Relaxed structures: Pb4Se3Te

One point defect at a time was put into Pb4Se3Te: Se vacancy (site 1 of 2); Se vacancy (site 2 of 2); Se-on-Te antisite. The perfect cell has 32 atoms. Its lattice was held, and the atoms relaxed.

Pb4Se3Te (R-3m), relaxed in PBEsol (VASP):
{"group": "R-3m", "cell": {"a": 4.375, "c": 42.848}, "sites": [["Pb", "6c", 0, 0, 0.121], ["Pb", "6c", 0, 0, 0.3737], ["Se", "3a", 0, 0, 0], ["Se", "6c", 0, 0, 0.2525], ["Te", "3b", 0, 0, 0.5]]}

Pb4Se3Te (R-3m), relaxed in PBE (CP2K):
{"group": "R-3m", "cell": {"a": 4.454, "c": 43.651}, "sites": [["Pb", "6c", 0, 0, 0.1211], ["Pb", "6c", 0, 0, 0.3738], ["Se", "3a", 0, 0, 0], ["Se", "6c", 0, 0, 0.2524], ["Te", "3b", 0, 0, 0.5]]}

A neutral Se vacancy (site 1 of 2) in Pb4Se3Te (R-3m), 32-atom cell, spin-polarized, relaxed in PBEsol (VASP):
{"group": "R3m", "cell": {"a": 8.75, "c": 42.848}, "sites": [["Pb", "3a", 0, 0, 0.1206], ["Pb", "3a", 0, 0, 0.374], ["Pb", "3a", 0, 0, 0.6263], ["Pb", "3a", 0, 0, 0.8789], ["Pb", "9b", 0.0016, 0.5008, 0.6269], ["Pb", "9b", 0.0072, 0.5036, 0.3749], ["Pb", "9b", 0.1669, 0.3338, 0.2122], ["Pb", "9b", 0.17, 0.34, 0.4532], ["Se", "3a", 0, 0, 0.003], ["Se", "3a", 0, 0, 0.2523], ["Se", "9b", 0.167, 0.334, 0.0808], ["Se", "9b", 0.167, 0.3341, 0.5858], ["Se", "9b", 0.1675, 0.3351, 0.3337], ["Te", "3a", 0, 0, 0.4967], ["Te", "9b", 0.0004, 0.5002, 0.4996]]}

A neutral Se vacancy (site 2 of 2) in Pb4Se3Te (R-3m), 32-atom cell, spin-polarized, relaxed in PBEsol (VASP):
{"group": "R-3m", "cell": {"a": 8.75, "c": 42.848}, "sites": [["Pb", "6c", 0, 0, 0.1208], ["Pb", "6c", 0, 0, 0.3736], ["Pb", "18h", 0.0009, 0.5005, 0.8795], ["Pb", "18h", 0.0057, 0.5029, 0.6274], ["Se", "6c", 0, 0, 0.2557], ["Se", "9e", 0, 0.5, 0], ["Se", "18h", 0.0015, 0.5008, 0.7471], ["Te", "3b", 0, 0, 0.5], ["Te", "9d", 0, 0.5, 0.5]]}

A neutral Se-on-Te antisite in Pb4Se3Te (R-3m), 32-atom cell, relaxed in PBEsol (VASP):
{"group": "R-3m", "cell": {"a": 8.75, "c": 42.848}, "sites": [["Pb", "6c", 0, 0, 0.1263], ["Pb", "6c", 0, 0, 0.3792], ["Pb", "18h", 0.0017, 0.5009, 0.8742], ["Pb", "18h", 0.009, 0.5045, 0.6224], ["Se", "3a", 0, 0, 0], ["Se", "3b", 0, 0, 0.5], ["Se", "6c", 0, 0, 0.2497], ["Se", "9d", 0, 0.5, 0.5], ["Se", "18h", 0.0002, 0.5001, 0.7524], ["Te", "9e", 0, 0.5, 0]]}

A neutral Se-on-Te antisite in Pb4Se3Te (R-3m), 32-atom cell, relaxed in PBE (CP2K):
{"group": "R-3m", "cell": {"a": 8.908, "c": 43.651}, "sites": [["Pb", "6c", 0, 0, 0.1209], ["Pb", "6c", 0, 0, 0.3737], ["Pb", "18h", 0.0016, 0.5008, 0.3742], ["Pb", "18h", 0.0085, 0.5043, 0.1225], ["Se", "3a", 0, 0, 0], ["Se", "3b", 0, 0, 0.5], ["Se", "6c", 0, 0, 0.2504], ["Se", "9e", 0, 0.5, 0], ["Se", "18h", 0.0004, 0.5002, 0.2523], ["Te", "9d", 0, 0.5, 0.5]]}
